Crystal record: RbKCo2O4 (P-1)

The starting structure is that of KSnO2 (P-1), with Sn replaced by Co, and the K on one of its sites replaced by Rb.

Method
VASP relaxed the atoms and the lattice in PBE+U, with PBE PAW potentials (O, K_sv, Co, Rb_sv), a 520 eV cutoff, Gaussian smearing of 0.05 eV, U = 3.32 eV on Co d and 4×4×4 k-points along the computed cell's own vectors. r2SCAN was run once at that geometry, with no U, from the same starting spins. The spins are collinear and spin–orbit coupling is left out, so no moment has an orbital part. An atom's moment is the part within a sphere round it, so the atoms' moments needn't add up to the cell's. In a test, such moments on V to Ni lay typically 0.2 to 0.4 μB from measured ordered moments. In a test, a search of spin orders like the one below ended with antiparallel spins for three in four known antiferromagnets, and with parallel ones for seven in eight ferromagnets.

Computing times, on virtual CPUs of a shared Intel Xeon server
Method | k-points | Work | Runs | Total CPU time
PBE+U (VASP) | 4×4×4 | 1 cell of 16 atoms, relaxed | 47 | 37 h
r2SCAN (VASP) | 4×4×4 | 1 cell of 16 atoms, fixed geometry | 1 | 70 min
A total includes any relaxation, mostly from another method's geometry, and further runs for band edges, spin states, other properties or references, whose cells and meshes can differ.

The atoms moved far, or the cell changed much in shape, as it relaxed. So its bonds may not be those of the starting structure. The PBE+U formation energy is against the pure elements, each relaxed by the same method but with no U on Co. It includes the fitted corrections of Wang et al. (2021) that the Materials Project uses: −0.687 eV for each O and −1.638 eV for each Co. In a test on known compounds, such values lay typically 0.05 eV per atom from measured enthalpies, and over 0.18 in one case of ten. It doesn't show whether the crystal is stable against other compounds.

Structure
The crystal is triclinic, P-1 (No. 2), with a = 6.358 Å, b = 6.806 Å, c = 7.267 Å, α = 96.5°, β = 112.6°, γ = 90.7°. These and the sites are of the conventional cell, and the computed one has 16 atoms.

Element | Site | Position | Spin moment in PBE+U (μB) | Spin moment in r2SCAN (μB)
O | 2i | 0.7134, 0.0832, 0.0555 | 0.36 | 0.41
O | 2i | 0.3651, 0.2571, 0.7087 | 0.01 | 0.01
O | 2i | 0.3052, 0.3484, 0.1020 | 0.00 | 0.00
O | 2i | 0.3142, 0.6087, 0.4773 | −0.37 | −0.41
K | 2i | 0.0811, 0.5660, 0.7748 | 0.00 | 0.00
Co | 2i | 0.5912, 0.8270, 0.0506 | 2.87 | 2.78
Co | 2i | 0.4801, 0.5265, 0.3154 | −2.86 | −2.77
Rb | 2i | 0.2021, 0.9863, 0.3105 | 0.00 | 0.00

Results
Net spin moment of the 16-atom cell: PBE+U gives 0.00 μB, r2SCAN gives 0.00 μB
Formation energy: PBE+U gives −1.501 eV/atom
Volume: PBE+U gives 17.99 Å³ per atom

In PBE+U the state given has antiparallel spins that cancel, and a gap at the computed k-points. Its spins started with sizes of 4 μB on Co. The crystal was first relaxed from a start with parallel spins, and two other patterns of signs were then tried at that geometry. The lower lay 166 meV per atom of Co below the first state, so it was relaxed in its turn and is the one given. The first had parallel spins, with a net moment of 16.00 μB for this cell. An order that wasn't tried may lie lower. The relaxation kept the symmetry of the atoms and their starting spins. Any distortions of under 0.02 Å were then averaged out.